Computed properties of Cu4GeP10 (R3m)

This crystal was modelled from Cu4SnP10 (R3m) by replacing Sn by Ge.

How was it computed?
We optimised the atoms and lattice with plane-wave PBEsol, keeping the symmetry. For comparison we relaxed it with the machine-learned potential MACE-MPA-0.

Computing times, on virtual CPUs of a shared Intel Xeon (Granite Rapids) server
Method | k-points | One run
PBEsol | 6×6×6 | 3.1 min on 1 CPU
MACE-MPA-0 | n/a | under 1 s on 1 CPU
One run is the wall time to compute the 15-atom cell from scratch, at fixed geometry with those k-points, plus any analysis of its bands, orbitals and charges, which differs between methods.

The density of states is a broadened average over interpolated bands, and can be 20% or more from the value at the Fermi level itself. The formation energy's elemental references include orthorhombic P.

Where are the atoms?
The crystal is trigonal (R3m). Its primitive cell in POSCAR format:
Cu4GeP10
1.0
3.5177 2.031 5.8265
-3.5177 2.031 5.8265
0 -4.0619 5.8265
P Cu Ge
10 4 1
Direct
0.0059 0.0059 0.5
0.0059 0.5 0.0059
0.8758 0.8758 0.8758
0.8799 0.8799 0.3801
0.9921 0.5014 0.5014
0.5 0.0059 0.0059
0.8799 0.3801 0.8799
0.3801 0.8799 0.8799
0.5014 0.9921 0.5014
0.5014 0.5014 0.9921
0.0012 0.0012 0.0012
0.8073 0.3988 0.3988
0.3988 0.3988 0.8073
0.3988 0.8073 0.3988
0.416 0.416 0.416

What does the calculation predict?
Formation energy (eV/atom): PBEsol gives −0.117, MACE-MPA-0 gives −0.109
Volume per atom (Å³): PBEsol gives 16.65, MACE-MPA-0 gives 17.32
Bulk modulus (GPa): MACE-MPA-0 gives 57
Density of states within 0.4 eV of E_F (states/eV per atom): PBEsol gives 0.11

It has no band gap in PBEsol.

What is known of its stability?
At 0 K, MACE-MPA-0 finds no imaginary vibration at the zone centre.